Relaxed structures: C28H12F4N4O2S2

Hydrostatic pressure was applied to C28H12F4N4O2S2. The atoms and the lattice relaxed at each pressure.

C28H12F4N4O2S2 (P-1), relaxed in rVV10 (our DFT code):
{"group": "P-1", "cell": {"a": 6.909, "b": 7.822, "c": 11.57, "alpha": 70.77, "beta": 85.41, "gamma": 74.26}, "sites": [["C", "2i", 0.0045, 0.2336, 0.2721], ["C", "2i", 0.0292, 0.5425, 0.6109], ["C", "2i", 0.0539, 0.5824, 0.7182], ["C", "2i", 0.0596, 0.3163, 0.4997], ["C", "2i", 0.0886, 0.356, 0.6029], ["C", "2i", 0.1358, 0.4416, 0.8291], ["C", "2i", 0.2547, 0.9005, 0.9838], ["C", "2i", 0.3349, 0.5968, 0.135], ["C", "2i", 0.3522, 0.6699, 0.2275], ["C", "2i", 0.3894, 0.3997, 0.1567], ["C", "2i", 0.4294, 0.5438, 0.342], ["C", "2i", 0.4594, 0.5798, 0.4512], ["C", "2i", 0.4707, 0.2746, 0.2683], ["C", "2i", 0.4919, 0.3458, 0.3617], ["F", "2i", 0.1216, 0.1363, 0.5021], ["F", "2i", 0.1789, 0.2128, 0.7006], ["H", "2i", 0.1543, 0.9689, 0.0431], ["H", "2i", 0.1953, 0.9594, 0.8902], ["H", "2i", 0.3055, 0.8197, 0.214], ["H", "2i", 0.3665, 0.3503, 0.0825], ["H", "2i", 0.4057, 0.92, 0.987], ["H", "2i", 0.4848, 0.8758, 0.7169], ["N", "2i", 0.0502, 0.0879, 0.2564], ["N", "2i", 0.202, 0.3328, 0.9225], ["O", "2i", 0.2666, 0.7025, 0.0198], ["S", "2i", 0.412, 0.7855, 0.4897]]}

C28H12F4N4O2S2 (P-1), relaxed in r2SCAN+D3(BJ) (our DFT code):
{"group": "P-1", "cell": {"a": 6.894, "b": 7.875, "c": 11.543, "alpha": 70.75, "beta": 85.05, "gamma": 74.21}, "sites": [["C", "2i", 0.0016, 0.2385, 0.273], ["C", "2i", 0.0289, 0.541, 0.6103], ["C", "2i", 0.0545, 0.5798, 0.717], ["C", "2i", 0.0596, 0.3184, 0.4993], ["C", "2i", 0.0877, 0.3569, 0.6022], ["C", "2i", 0.1358, 0.4406, 0.8272], ["C", "2i", 0.256, 0.8963, 0.9871], ["C", "2i", 0.3347, 0.598, 0.1366], ["C", "2i", 0.352, 0.6697, 0.229], ["C", "2i", 0.3887, 0.4037, 0.1578], ["C", "2i", 0.4288, 0.5446, 0.3427], ["C", "2i", 0.4594, 0.5794, 0.4518], ["C", "2i", 0.4692, 0.2796, 0.2685], ["C", "2i", 0.4906, 0.3494, 0.3617], ["F", "2i", 0.1206, 0.143, 0.5007], ["F", "2i", 0.1754, 0.2167, 0.6984], ["H", "2i", 0.1554, 0.9643, 0.046], ["H", "2i", 0.198, 0.955, 0.8939], ["H", "2i", 0.3071, 0.8174, 0.2157], ["H", "2i", 0.3665, 0.3554, 0.0836], ["H", "2i", 0.4063, 0.9154, 0.9903], ["H", "2i", 0.4868, 0.8687, 0.7172], ["N", "2i", 0.0451, 0.0949, 0.2576], ["N", "2i", 0.2014, 0.3331, 0.9197], ["O", "2i", 0.2672, 0.7023, 0.0227], ["S", "2i", 0.4134, 0.7809, 0.4913]]}

C28H12F4N4O2S2 (P-1), relaxed in r2SCAN+D3(BJ)-ATM (our DFT code):
{"group": "P-1", "cell": {"a": 6.926, "b": 7.909, "c": 11.567, "alpha": 70.86, "beta": 85.07, "gamma": 74.11}, "sites": [["C", "2i", 0.0012, 0.2398, 0.2732], ["C", "2i", 0.0289, 0.5407, 0.6102], ["C", "2i", 0.0547, 0.5792, 0.7167], ["C", "2i", 0.0593, 0.3191, 0.499], ["C", "2i", 0.0873, 0.3574, 0.6018], ["C", "2i", 0.1363, 0.4407, 0.8264], ["C", "2i", 0.2559, 0.8959, 0.9886], ["C", "2i", 0.3345, 0.5987, 0.1374], ["C", "2i", 0.3518, 0.6697, 0.2298], ["C", "2i", 0.3883, 0.4052, 0.158], ["C", "2i", 0.4285, 0.5448, 0.3432], ["C", "2i", 0.4595, 0.5791, 0.4521], ["C", "2i", 0.4684, 0.2815, 0.2684], ["C", "2i", 0.49, 0.3506, 0.3616], ["F", "2i", 0.12, 0.1445, 0.5002], ["F", "2i", 0.1742, 0.2177, 0.6978], ["H", "2i", 0.1549, 0.9637, 0.0472], ["H", "2i", 0.1989, 0.9543, 0.8955], ["H", "2i", 0.3071, 0.8168, 0.2168], ["H", "2i", 0.3663, 0.3575, 0.0838], ["H", "2i", 0.4054, 0.9147, 0.9924], ["H", "2i", 0.4879, 0.8661, 0.7176], ["N", "2i", 0.0443, 0.0969, 0.2576], ["N", "2i", 0.2023, 0.3339, 0.9186], ["O", "2i", 0.2673, 0.7028, 0.0238], ["S", "2i", 0.4139, 0.7794, 0.4919]]}

C28H12F4N4O2S2 (P-1), at 1 GPa, relaxed in HSE06+D3 (VASP):
{"group": "P-1", "cell": {"a": 6.849, "b": 7.757, "c": 11.425, "alpha": 70.59, "beta": 85.22, "gamma": 74.06}, "sites": [["C", "2i", 0.0072, 0.2336, 0.2718], ["C", "2i", 0.0282, 0.5424, 0.6112], ["C", "2i", 0.0516, 0.5817, 0.718], ["C", "2i", 0.0604, 0.3152, 0.5007], ["C", "2i", 0.0886, 0.3547, 0.6036], ["C", "2i", 0.1328, 0.4408, 0.8305], ["C", "2i", 0.2545, 0.8994, 0.9809], ["C", "2i", 0.3348, 0.5973, 0.1337], ["C", "2i", 0.3531, 0.6705, 0.2259], ["C", "2i", 0.3884, 0.3999, 0.1564], ["C", "2i", 0.4299, 0.544, 0.3413], ["C", "2i", 0.4598, 0.5807, 0.4511], ["C", "2i", 0.4701, 0.2746, 0.2684], ["C", "2i", 0.4916, 0.3461, 0.362], ["F", "2i", 0.1217, 0.1365, 0.5028], ["F", "2i", 0.1782, 0.2128, 0.7016], ["H", "2i", 0.1583, 0.9701, 0.0412], ["H", "2i", 0.1899, 0.9595, 0.888], ["H", "2i", 0.3079, 0.8209, 0.2115], ["H", "2i", 0.3643, 0.35, 0.0825], ["H", "2i", 0.4066, 0.9195, 0.9797], ["H", "2i", 0.4857, 0.8763, 0.7164], ["N", "2i", 0.0532, 0.0885, 0.2556], ["N", "2i", 0.197, 0.3328, 0.9249], ["O", "2i", 0.2656, 0.7034, 0.0185], ["S", "2i", 0.413, 0.784, 0.4899]]}

C28H12F4N4O2S2 (P-1), at 1 GPa, relaxed in rVV10 (our DFT code):
{"group": "P-1", "cell": {"a": 6.725, "b": 7.699, "c": 11.45, "alpha": 70.37, "beta": 84.54, "gamma": 74.6}, "sites": [["C", "2i", 0.0074, 0.4996, 0.7292], ["C", "2i", 0.0291, 0.1554, 0.3883], ["C", "2i", 0.0527, 0.3044, 0.2799], ["C", "2i", 0.0601, 0.8144, 0.4991], ["C", "2i", 0.0897, 0.959, 0.3954], ["C", "2i", 0.1325, 0.2738, 0.1671], ["C", "2i", 0.2555, 0.8784, 0.0229], ["C", "2i", 0.3362, 0.7257, 0.8682], ["C", "2i", 0.3543, 0.8937, 0.7761], ["C", "2i", 0.3913, 0.5491, 0.8444], ["C", "2i", 0.4315, 0.8829, 0.6596], ["C", "2i", 0.4597, 0.0308, 0.5499], ["C", "2i", 0.4744, 0.5361, 0.7312], ["C", "2i", 0.4951, 0.7032, 0.6379], ["F", "2i", 0.123, 0.6348, 0.4957], ["F", "2i", 0.1831, 0.9132, 0.2963], ["H", "2i", 0.1575, 0.009, 0.9616], ["H", "2i", 0.1897, 0.845, 0.1163], ["H", "2i", 0.3072, 0.0312, 0.7909], ["H", "2i", 0.3659, 0.4241, 0.9181], ["H", "2i", 0.4118, 0.8975, 0.0233], ["H", "2i", 0.4803, 0.6007, 0.285], ["N", "2i", 0.0558, 0.3363, 0.7447], ["N", "2i", 0.1963, 0.2569, 0.072], ["O", "2i", 0.2657, 0.7153, 0.9849], ["S", "2i", 0.4098, 0.2773, 0.5133]]}

C28H12F4N4O2S2 (P-1), at 1 GPa, relaxed in r2SCAN+D3(BJ)-ATM (our DFT code):
{"group": "P-1", "cell": {"a": 6.72, "b": 7.746, "c": 11.409, "alpha": 70.31, "beta": 84.62, "gamma": 74.51}, "sites": [["C", "2i", 0.0043, 0.2333, 0.2717], ["C", "2i", 0.0286, 0.5424, 0.6111], ["C", "2i", 0.0532, 0.5821, 0.7189], ["C", "2i", 0.06, 0.3154, 0.5004], ["C", "2i", 0.0885, 0.3552, 0.6039], ["C", "2i", 0.1327, 0.4404, 0.8311], ["C", "2i", 0.2565, 0.8994, 0.9799], ["C", "2i", 0.3358, 0.597, 0.1329], ["C", "2i", 0.3541, 0.671, 0.2252], ["C", "2i", 0.3897, 0.3992, 0.1558], ["C", "2i", 0.4308, 0.5442, 0.3408], ["C", "2i", 0.4597, 0.5805, 0.4507], ["C", "2i", 0.4719, 0.2736, 0.2681], ["C", "2i", 0.493, 0.3454, 0.3615], ["F", "2i", 0.1218, 0.1369, 0.5028], ["F", "2i", 0.1786, 0.2134, 0.7017], ["H", "2i", 0.1589, 0.9678, 0.0414], ["H", "2i", 0.1915, 0.9593, 0.8871], ["H", "2i", 0.3092, 0.8213, 0.2109], ["H", "2i", 0.3651, 0.3496, 0.0818], ["H", "2i", 0.4119, 0.9188, 0.9785], ["H", "2i", 0.4839, 0.8773, 0.7165], ["N", "2i", 0.0503, 0.0874, 0.2564], ["N", "2i", 0.1963, 0.3303, 0.9254], ["O", "2i", 0.2662, 0.702, 0.0175], ["S", "2i", 0.4117, 0.7858, 0.4891]]}

C28H12F4N4O2S2 (P-1), at 2 GPa, relaxed in HSE06+D3 (VASP):
{"group": "P-1", "cell": {"a": 6.679, "b": 7.658, "c": 11.331, "alpha": 70.26, "beta": 84.63, "gamma": 74.41}, "sites": [["C", "2i", 0.0088, 0.5005, 0.7291], ["C", "2i", 0.0284, 0.1552, 0.3882], ["C", "2i", 0.0513, 0.3029, 0.2806], ["C", "2i", 0.0608, 0.8146, 0.4985], ["C", "2i", 0.0895, 0.9584, 0.3951], ["C", "2i", 0.1312, 0.2739, 0.1666], ["C", "2i", 0.2553, 0.879, 0.0236], ["C", "2i", 0.3356, 0.728, 0.8691], ["C", "2i", 0.3548, 0.8949, 0.7768], ["C", "2i", 0.3892, 0.5521, 0.8451], ["C", "2i", 0.4312, 0.8837, 0.6601], ["C", "2i", 0.46, 0.0318, 0.5497], ["C", "2i", 0.4726, 0.5384, 0.7321], ["C", "2i", 0.4941, 0.705, 0.6382], ["F", "2i", 0.1231, 0.6366, 0.4956], ["F", "2i", 0.1815, 0.914, 0.2962], ["H", "2i", 0.1615, 0.0115, 0.9608], ["H", "2i", 0.1842, 0.8483, 0.1157], ["H", "2i", 0.3098, 0.032, 0.7919], ["H", "2i", 0.363, 0.4275, 0.9189], ["H", "2i", 0.4115, 0.8954, 0.0286], ["H", "2i", 0.4831, 0.5984, 0.2838], ["N", "2i", 0.0567, 0.3377, 0.7452], ["N", "2i", 0.1938, 0.2596, 0.0709], ["O", "2i", 0.265, 0.719, 0.9851], ["S", "2i", 0.4116, 0.2758, 0.5119]]}

C28H12F4N4O2S2 (P-1), at 2 GPa, relaxed in r2SCAN+D3(BJ)-ATM (our DFT code):
{"group": "P-1", "cell": {"a": 6.583, "b": 7.642, "c": 11.286, "alpha": 70.45, "beta": 85.41, "gamma": 74.87}, "sites": [["C", "2i", 0.0067, 0.4999, 0.7292], ["C", "2i", 0.0286, 0.1552, 0.3883], ["C", "2i", 0.0522, 0.3043, 0.2798], ["C", "2i", 0.0604, 0.8142, 0.4988], ["C", "2i", 0.0894, 0.9592, 0.3948], ["C", "2i", 0.1305, 0.2746, 0.166], ["C", "2i", 0.2566, 0.8775, 0.0247], ["C", "2i", 0.3367, 0.7265, 0.8698], ["C", "2i", 0.3561, 0.8943, 0.7775], ["C", "2i", 0.3906, 0.5503, 0.8457], ["C", "2i", 0.4322, 0.8833, 0.6606], ["C", "2i", 0.4602, 0.0312, 0.5502], ["C", "2i", 0.4742, 0.5367, 0.7325], ["C", "2i", 0.4951, 0.7037, 0.6387], ["F", "2i", 0.1229, 0.6365, 0.4958], ["F", "2i", 0.182, 0.9151, 0.2961], ["H", "2i", 0.1618, 0.0094, 0.9608], ["H", "2i", 0.1852, 0.8467, 0.1167], ["H", "2i", 0.3114, 0.0316, 0.7925], ["H", "2i", 0.364, 0.4257, 0.9196], ["H", "2i", 0.4156, 0.8931, 0.0297], ["H", "2i", 0.4814, 0.6001, 0.2836], ["N", "2i", 0.0547, 0.3372, 0.7442], ["N", "2i", 0.1926, 0.2576, 0.0707], ["O", "2i", 0.2655, 0.7162, 0.9861], ["S", "2i", 0.4106, 0.2769, 0.5126]]}

C28H12F4N4O2S2 (P-1), at 3 GPa, relaxed in HSE06+D3 (VASP):
{"group": "P-1", "cell": {"a": 6.55, "b": 7.582, "c": 11.223, "alpha": 70.61, "beta": 84.98, "gamma": 74.65}, "sites": [["C", "2i", 0.0103, 0.4973, 0.7296], ["C", "2i", 0.028, 0.1563, 0.3878], ["C", "2i", 0.0507, 0.3049, 0.2797], ["C", "2i", 0.0615, 0.8134, 0.498], ["C", "2i", 0.0905, 0.9583, 0.3943], ["C", "2i", 0.13, 0.2759, 0.1645], ["C", "2i", 0.2552, 0.8782, 0.0266], ["C", "2i", 0.3361, 0.7258, 0.8709], ["C", "2i", 0.3557, 0.8938, 0.7786], ["C", "2i", 0.3896, 0.5489, 0.8458], ["C", "2i", 0.4321, 0.8826, 0.661], ["C", "2i", 0.4599, 0.0319, 0.5503], ["C", "2i", 0.4744, 0.5349, 0.7322], ["C", "2i", 0.4958, 0.7027, 0.6381], ["F", "2i", 0.1249, 0.6341, 0.4944], ["F", "2i", 0.1845, 0.914, 0.2946], ["H", "2i", 0.1628, 0.0118, 0.9622], ["H", "2i", 0.1795, 0.8494, 0.1182], ["H", "2i", 0.3109, 0.0319, 0.7942], ["H", "2i", 0.3619, 0.4236, 0.9195], ["H", "2i", 0.4146, 0.8929, 0.034], ["H", "2i", 0.4807, 0.6029, 0.2843], ["N", "2i", 0.0594, 0.3333, 0.7453], ["N", "2i", 0.1916, 0.2605, 0.068], ["O", "2i", 0.2647, 0.7167, 0.9877], ["S", "2i", 0.4101, 0.2773, 0.5133]]}

C28H12F4N4O2S2 (P-1), at 3 GPa, relaxed in r2SCAN+D3(BJ)-ATM (our DFT code):
{"group": "P-1", "cell": {"a": 6.473, "b": 7.564, "c": 11.186, "alpha": 70.75, "beta": 85.71, "gamma": 75.16}, "sites": [["C", "2i", 0.0084, 0.496, 0.7298], ["C", "2i", 0.0283, 0.1565, 0.388], ["C", "2i", 0.0516, 0.3069, 0.2789], ["C", "2i", 0.0606, 0.8131, 0.4982], ["C", "2i", 0.09, 0.9593, 0.3938], ["C", "2i", 0.1287, 0.2769, 0.1641], ["C", "2i", 0.2566, 0.8764, 0.0277], ["C", "2i", 0.3376, 0.724, 0.8717], ["C", "2i", 0.3579, 0.8929, 0.7795], ["C", "2i", 0.3914, 0.5467, 0.8468], ["C", "2i", 0.4335, 0.882, 0.6616], ["C", "2i", 0.4606, 0.0312, 0.5508], ["C", "2i", 0.476, 0.5328, 0.7327], ["C", "2i", 0.4965, 0.7012, 0.6387], ["F", "2i", 0.1237, 0.6341, 0.4946], ["F", "2i", 0.1847, 0.9153, 0.2944], ["H", "2i", 0.1639, 0.0094, 0.9622], ["H", "2i", 0.1802, 0.8472, 0.1191], ["H", "2i", 0.3137, 0.0312, 0.795], ["H", "2i", 0.3629, 0.4215, 0.9204], ["H", "2i", 0.4184, 0.8903, 0.0355], ["H", "2i", 0.4794, 0.6049, 0.2838], ["N", "2i", 0.0581, 0.3321, 0.7446], ["N", "2i", 0.1894, 0.2588, 0.0679], ["O", "2i", 0.2652, 0.7135, 0.9887], ["S", "2i", 0.4099, 0.2785, 0.5139]]}

C28H12F4N4O2S2 (P-1), at 4 GPa, relaxed in r2SCAN+D3(BJ)-ATM (our DFT code):
{"group": "P-1", "cell": {"a": 6.382, "b": 7.498, "c": 11.111, "alpha": 70.97, "beta": 85.88, "gamma": 75.42}, "sites": [["C", "2i", 0.01, 0.4926, 0.7303], ["C", "2i", 0.0281, 0.1577, 0.3876], ["C", "2i", 0.0509, 0.3091, 0.2781], ["C", "2i", 0.0608, 0.8123, 0.4976], ["C", "2i", 0.0905, 0.9595, 0.3931], ["C", "2i", 0.1273, 0.2787, 0.1626], ["C", "2i", 0.2564, 0.8756, 0.03], ["C", "2i", 0.3385, 0.7217, 0.8733], ["C", "2i", 0.3595, 0.8918, 0.7811], ["C", "2i", 0.392, 0.5435, 0.8476], ["C", "2i", 0.4346, 0.8808, 0.6624], ["C", "2i", 0.4608, 0.0312, 0.5513], ["C", "2i", 0.4775, 0.5295, 0.7329], ["C", "2i", 0.4978, 0.6991, 0.6387], ["F", "2i", 0.1242, 0.6323, 0.4936], ["F", "2i", 0.187, 0.9156, 0.2931], ["H", "2i", 0.1656, 0.0093, 0.963], ["H", "2i", 0.1758, 0.848, 0.1207], ["H", "2i", 0.316, 0.0308, 0.797], ["H", "2i", 0.3619, 0.4178, 0.9211], ["H", "2i", 0.4205, 0.8886, 0.0399], ["H", "2i", 0.4777, 0.6091, 0.2839], ["N", "2i", 0.0612, 0.3277, 0.7449], ["N", "2i", 0.1868, 0.2596, 0.0657], ["O", "2i", 0.2653, 0.7111, 0.9909], ["S", "2i", 0.4092, 0.2798, 0.515]]}
